Relaxed structures: In3As2Sb

In In3As2Sb, every In atom was replaced by B or Al. Each began in the structure of In3As2Sb, and the atoms and the lattice relaxed within its symmetry.

In3As2Sb (I-4m2), relaxed in PBEsol (VASP):
{"group": "I-4m2", "cell": {"a": 4.417, "c": 18.64}, "sites": [["As", "4e", 0, 0, 0.1706], ["In", "2c", 0, 0.5, 0.25], ["In", "4f", 0, 0.5, 0.5911], ["Sb", "2b", 0, 0, 0.5]]}

In3As2Sb (I-4m2), relaxed in LDA (GPAW):
{"group": "I-4m2", "cell": {"a": 4.358, "c": 18.392}, "sites": [["As", "4e", 0, 0, 0.1706], ["In", "2c", 0, 0.5, 0.25], ["In", "4f", 0, 0.5, 0.5909], ["Sb", "2b", 0, 0, 0.5]]}

B3As2Sb (I-4m2), relaxed in PBEsol (VASP):
{"group": "I-4m2", "cell": {"a": 3.485, "c": 14.833}, "sites": [["As", "4e", 0, 0, 0.1708], ["B", "2c", 0, 0.5, 0.25], ["B", "4f", 0, 0.5, 0.5928], ["Sb", "2b", 0, 0, 0.5]]}

B3As2Sb (I-4m2), relaxed in LDA (CP2K):
{"group": "I-4m2", "cell": {"a": 3.454, "c": 14.677}, "sites": [["As", "4e", 0, 0, 0.1707], ["B", "2c", 0, 0.5, 0.25], ["B", "4f", 0, 0.5, 0.5924], ["Sb", "2b", 0, 0, 0.5]]}
